Relaxed structures: PtNiSi2

One point defect at a time was put into PtNiSi2: Si vacancy (next to 2 Ni, 4 Pt and 4 Si); Ni vacancy (site 2 of 3); Pt vacancy (site 3 of 3). The perfect cell has 24 atoms. Its lattice was held, and the atoms relaxed.

PtNiSi2 (Pm), relaxed in r2SCAN:
{"group": "Pm", "cell": {"a": 4.834, "b": 3.322, "c": 9.736, "beta": 90.33}, "sites": [["Ni", "1a", 0.6697, 0, 0.0082], ["Ni", "1a", 0.6703, 0, 0.3345], ["Ni", "1b", 0.3372, 0.5, 0.4905], ["Pt", "1a", 0.672, 0, 0.657], ["Pt", "1b", 0.3291, 0.5, 0.8338], ["Pt", "1b", 0.3367, 0.5, 0.176], ["Si", "1a", 0.1502, 0, 0.0033], ["Si", "1a", 0.1535, 0, 0.3434], ["Si", "1a", 0.1674, 0, 0.6514], ["Si", "1b", 0.8314, 0.5, 0.8443], ["Si", "1b", 0.8355, 0.5, 0.1704], ["Si", "1b", 0.8471, 0.5, 0.4872]]}

PtNiSi2 (Pm), relaxed in PBEsol:
{"group": "Pm", "cell": {"a": 4.847, "b": 3.305, "c": 9.667, "beta": 90.32}, "sites": [["Ni", "1a", 0.6691, 0, 0.0081], ["Ni", "1a", 0.6697, 0, 0.3341], ["Ni", "1b", 0.3375, 0.5, 0.4907], ["Pt", "1a", 0.6702, 0, 0.6572], ["Pt", "1b", 0.3307, 0.5, 0.8339], ["Pt", "1b", 0.3383, 0.5, 0.1759], ["Si", "1a", 0.1502, 0, 0.0036], ["Si", "1a", 0.154, 0, 0.3432], ["Si", "1a", 0.1662, 0, 0.6521], ["Si", "1b", 0.8322, 0.5, 0.8438], ["Si", "1b", 0.8359, 0.5, 0.1704], ["Si", "1b", 0.846, 0.5, 0.487]]}

A neutral Si vacancy (next to 2 Ni, 4 Pt and 4 Si) in PtNiSi2 (Pm), 24-atom cell, relaxed in r2SCAN:
23
Lattice="-4.8344 3.3215 -0.0137 4.8344 3.3215 0.0137 -0.0285 -3.3215 -9.7363" pbc="T T T"
Ni 1.725 0 -9.66
Si 4.094 0 -9.686
Ni -3.297 0 -9.638
Si 0.741 -1.542 -8.228
Si 0.741 1.542 -8.228
Pt 3.166 1.617 -7.978
Pt -1.668 1.705 -7.992
Si -0.771 0 -6.51
Ni 1.552 3.322 -6.515
Ni 1.559 0 -6.408
Si -0.756 3.322 -6.397
Ni -1.614 1.639 -4.996
Si -4.113 1.666 -5.013
Si 0.722 1.656 -5
Ni 3.22 1.683 -4.982
Pt 1.569 3.322 -3.457
Pt 1.587 0 -3.376
Si -0.804 0 -3.348
Si -0.815 3.322 -3.227
Pt -1.604 1.621 -1.639
Pt 3.231 1.701 -1.626
Si 0.782 1.784 -1.337
Si 0.782 4.859 -1.337

A neutral Si vacancy (next to 2 Ni, 4 Pt and 4 Si) in PtNiSi2 (Pm), 24-atom cell, relaxed in PBEsol:
23
Lattice="-4.8468 3.3054 -0.0132 4.8468 3.3054 0.0132 -0.0277 -3.3054 -9.6665" pbc="T T T"
Ni -3.312 0 -9.584
Ni 1.742 0 -9.589
Si 4.097 0 -9.626
Si 0.745 -1.542 -8.158
Si 0.745 1.542 -8.158
Pt -1.672 1.641 -7.971
Pt 3.175 1.665 -7.958
Ni 1.55 3.305 -6.469
Si -0.77 0 -6.423
Ni 1.584 0 -6.384
Si -0.771 3.305 -6.404
Si 0.729 1.649 -4.962
Si -4.118 1.656 -4.975
Ni -1.622 1.649 -4.944
Ni 3.224 1.656 -4.931
Pt 1.597 3.305 -3.395
Si -0.813 0 -3.257
Pt 1.575 0 -3.325
Si -0.814 3.305 -3.275
Pt -1.61 1.688 -1.586
Pt -1.61 4.923 -1.586
Si 0.784 1.781 -1.362
Si 0.784 4.829 -1.362

A neutral Ni vacancy (site 2 of 3) in PtNiSi2 (Pm), 24-atom cell, relaxed in r2SCAN:
23
Lattice="-4.8344 3.3215 -0.0137 4.8344 3.3215 0.0137 -0.0285 -3.3215 -9.7363" pbc="T T T"
Ni -3.262 -0.004 -9.662
Si -0.766 -0.018 -9.703
Si 4.068 0.018 -9.689
Ni 1.572 0.004 -9.648
Si 0.769 1.661 -8.123
Si 0.774 -1.661 -7.962
Pt -1.653 1.661 -7.977
Pt 3.198 1.661 -7.994
Ni 1.576 0.035 -6.467
Ni 1.576 3.286 -6.467
Si -0.779 0.04 -6.338
Si -0.78 3.282 -6.338
Si -4.069 1.661 -5.022
Si 0.652 1.661 -4.995
Ni 3.189 1.661 -4.973
Si -0.821 -0.04 -3.429
Pt 1.584 0.014 -3.381
Pt 1.584 3.307 -3.381
Si -0.821 3.362 -3.429
Pt -1.569 1.661 -1.723
Pt -1.591 4.982 -1.624
Si 0.828 4.982 -1.567
Si 0.82 1.661 -1.438

A neutral Ni vacancy (site 2 of 3) in PtNiSi2 (Pm), 24-atom cell, relaxed in PBEsol:
23
Lattice="-4.8468 3.3054 -0.0132 4.8468 3.3054 0.0132 -0.0277 -3.3054 -9.6665" pbc="T T T"
Ni -3.266 -0.003 -9.593
Si -0.768 -0.017 -9.63
Ni 1.58 0.003 -9.58
Si 4.079 0.017 -9.617
Si 0.768 1.653 -8.059
Si 0.772 -1.653 -7.925
Pt -1.668 1.653 -7.928
Pt 3.201 1.653 -7.929
Ni 1.58 0.039 -6.426
Ni 1.58 3.266 -6.426
Si -0.791 0.048 -6.287
Si -0.791 3.257 -6.287
Si -4.064 1.653 -4.99
Si 0.66 1.653 -4.953
Ni 3.197 1.653 -4.933
Si -0.814 -0.023 -3.408
Si -0.814 3.329 -3.408
Pt 1.601 0.015 -3.347
Pt 1.601 3.291 -3.347
Pt -1.584 1.653 -1.696
Pt -1.598 4.958 -1.614
Si 0.825 4.958 -1.555
Si 0.82 1.653 -1.452

A neutral Pt vacancy (site 3 of 3) in PtNiSi2 (Pm), 24-atom cell, relaxed in r2SCAN:
23
Lattice="-4.8344 3.3215 -0.0137 4.8344 3.3215 0.0137 -0.0285 -3.3215 -9.7363" pbc="T T T"
Ni -3.264 -0.034 -9.62
Si -0.765 0.006 -9.638
Ni 1.571 0.034 -9.607
Si 4.069 -0.006 -9.624
Si 0.884 -1.661 -8.072
Si 0.633 1.661 -8.06
Pt 3.18 1.661 -8.004
Ni -3.24 0.001 -6.526
Ni 1.594 -0.001 -6.513
Si -0.772 0.058 -6.483
Si -0.772 3.264 -6.483
Si -4.106 1.661 -5.09
Ni -1.644 1.661 -5.029
Si 0.729 1.661 -4.97
Ni 3.205 1.661 -4.998
Si -0.822 -0.019 -3.393
Si -0.822 3.341 -3.393
Pt 1.583 -0.006 -3.346
Pt 1.583 3.328 -3.346
Pt -1.577 1.661 -1.613
Si 0.808 4.982 -1.572
Pt -1.612 4.982 -1.512
Si 0.815 1.661 -1.393

A neutral Pt vacancy (site 3 of 3) in PtNiSi2 (Pm), 24-atom cell, relaxed in PBEsol:
23
Lattice="-4.8468 3.3054 -0.0132 4.8468 3.3054 0.0132 -0.0277 -3.3054 -9.6665" pbc="T T T"
Ni -3.265 -0.039 -9.56
Si -0.77 0.02 -9.554
Ni 1.581 0.039 -9.547
Si 4.077 -0.02 -9.54
Si 0.9 -1.653 -8.02
Si 0.639 1.653 -8.006
Pt 3.181 1.653 -7.947
Ni -3.244 -0.003 -6.476
Ni 1.602 0.003 -6.463
Si -0.782 0.07 -6.45
Si -0.782 3.235 -6.45
Si -4.117 1.653 -5.051
Ni -1.652 1.653 -4.981
Ni 3.214 1.653 -4.969
Si 0.736 1.653 -4.935
Si -0.819 -0.019 -3.362
Si -0.819 3.325 -3.362
Pt 1.595 -0.006 -3.318
Pt 1.595 3.311 -3.318
Pt -1.587 1.653 -1.592
Si 0.805 4.958 -1.553
Pt -1.627 4.958 -1.507
Si 0.811 1.653 -1.405
